Relaxed structures: W3MoS4Se4

In W3MoS4Se4, every Mo atom was replaced by Ti, Zr or Nb. Each began in the structure of W3MoS4Se4, and the atoms and the lattice relaxed within its symmetry.

W3TiS4Se4 (P-6m2), relaxed in PBE+D3(BJ) (VASP):
{"group": "P-6m2", "cell": {"a": 3.239, "c": 24.826}, "sites": [["S", "2g", 0, 0, 0.1878], ["S", "2g", 0, 0, 0.3122], ["Se", "2i", "2/3", "1/3", 0.0685], ["Se", "2i", "2/3", "1/3", 0.4322], ["Ti", "1b", 0, 0, 0.5], ["W", "1a", 0, 0, 0], ["W", "2i", "2/3", "1/3", 0.25]]}
